Relaxed structures: VPtGa

One point defect at a time was put into VPtGa: Ga vacancy; Pt-on-Ga antisite; Pt vacancy. The perfect cell has 27 atoms. Its lattice was held, and the atoms relaxed.

VPtGa (I4mm), relaxed in PBEsol:
{"group": "I4mm", "cell": {"a": 2.765, "c": 10.95}, "sites": [["Ga", "2a", 0, 0, 0.6619], ["Pt", "2a", 0, 0, 0.3341], ["V", "2a", 0, 0, 0.9999]]}

VPtGa (I4mm), relaxed in r2SCAN+SOC:
{"group": "I4mm", "cell": {"a": 2.767, "c": 11.064}, "sites": [["Ga", "2a", 0, 0, 0.6627], ["Pt", "2a", 0, 0, 0.3332], ["V", "2a", 0, 0, 0]]}

A neutral Ga vacancy in VPtGa (I4mm), 27-atom cell, relaxed in r2SCAN:
{"group": "I4mm", "cell": {"a": 8.315, "c": 11.042}, "sites": [["Ga", "8c", 0.1688, 0.1688, 0.1619], ["Ga", "8d", 0, 0.3188, 0.6644], ["Pt", "2a", 0, 0, 0.3325], ["Pt", "8c", 0.166, 0.166, 0.8359], ["Pt", "8d", 0, 0.3339, 0.329], ["V", "2a", 0, 0, 0.0011], ["V", "8c", 0.1655, 0.1655, 0.4991], ["V", "8d", 0, 0.3363, 0.0017]]}

A neutral Ga vacancy in VPtGa (I4mm), 27-atom cell, relaxed in PBEsol:
{"group": "I4mm", "cell": {"a": 8.295, "c": 10.95}, "sites": [["Ga", "8c", 0.1686, 0.1686, 0.1609], ["Ga", "8d", 0, 0.3186, 0.664], ["Pt", "2a", 0, 0, 0.3333], ["Pt", "8c", 0.166, 0.166, 0.8368], ["Pt", "8d", 0, 0.334, 0.33], ["V", "2a", 0, 0, 0.0006], ["V", "8c", 0.1655, 0.1655, 0.4988], ["V", "8d", 0, 0.3366, 0.0014]]}

A neutral Pt-on-Ga antisite in VPtGa (I4mm), 27-atom cell, relaxed in r2SCAN:
{"group": "I4mm", "cell": {"a": 8.315, "c": 11.042}, "sites": [["Ga", "8c", 0.1719, 0.1719, 0.1612], ["Ga", "8d", 0, 0.3179, 0.6641], ["Pt", "2a", 0, 0, 0.3231], ["Pt", "2a", 0, 0, 0.6566], ["Pt", "8c", 0.165, 0.165, 0.8476], ["Pt", "8d", 0, 0.3351, 0.3247], ["V", "2a", 0, 0, 0.0095], ["V", "8c", 0.1628, 0.1628, 0.4912], ["V", "8d", 0, 0.3405, 0.0048]]}

A neutral Pt-on-Ga antisite in VPtGa (I4mm), 27-atom cell, relaxed in PBEsol:
{"group": "I4mm", "cell": {"a": 8.295, "c": 10.95}, "sites": [["Ga", "8c", 0.1725, 0.1725, 0.1602], ["Ga", "8d", 0, 0.3179, 0.6634], ["Pt", "2a", 0, 0, 0.3228], ["Pt", "2a", 0, 0, 0.6576], ["Pt", "8c", 0.1649, 0.1649, 0.8481], ["Pt", "8d", 0, 0.3352, 0.3262], ["V", "2a", 0, 0, 0.0099], ["V", "8c", 0.162, 0.162, 0.4907], ["V", "8d", 0, 0.3405, 0.0045]]}

A neutral Pt vacancy in VPtGa (I4mm), 27-atom cell, relaxed in r2SCAN:
{"group": "I4mm", "cell": {"a": 8.315, "c": 11.042}, "sites": [["Ga", "2a", 0, 0, 0.9939], ["Ga", "8c", 0.1611, 0.1611, 0.5002], ["Ga", "8d", 0, 0.3328, 0.9959], ["Pt", "8c", 0.1679, 0.1679, 0.1657], ["Pt", "8d", 0, 0.3283, 0.6661], ["V", "2a", 0, 0, 0.3313], ["V", "8c", 0.1654, 0.1654, 0.8312], ["V", "8d", 0, 0.3326, 0.3335]]}

A neutral Pt vacancy in VPtGa (I4mm), 27-atom cell, relaxed in PBEsol:
{"group": "I4mm", "cell": {"a": 8.295, "c": 10.95}, "sites": [["Ga", "2a", 0, 0, 0.9943], ["Ga", "8c", 0.1615, 0.1615, 0.4993], ["Ga", "8d", 0, 0.3324, 0.9953], ["Pt", "8c", 0.1679, 0.1679, 0.1675], ["Pt", "8d", 0, 0.3292, 0.6663], ["V", "2a", 0, 0, 0.3311], ["V", "8c", 0.1647, 0.1647, 0.8308], ["V", "8d", 0, 0.3331, 0.3333]]}

A neutral Pt vacancy in VPtGa (I4mm), 27-atom cell, relaxed in r2SCAN+SOC:
{"group": "I4mm", "cell": {"a": 8.302, "c": 11.064}, "sites": [["Ga", "2a", 0, 0, 0.9938], ["Ga", "8c", 0.1612, 0.1612, 0.5005], ["Ga", "8d", 0, 0.3328, 0.9958], ["Pt", "8c", 0.1677, 0.1677, 0.1659], ["Pt", "8d", 0, 0.3288, 0.6663], ["V", "2a", 0, 0, 0.3315], ["V", "8c", 0.1654, 0.1654, 0.8308], ["V", "8d", 0, 0.3325, 0.3332]]}
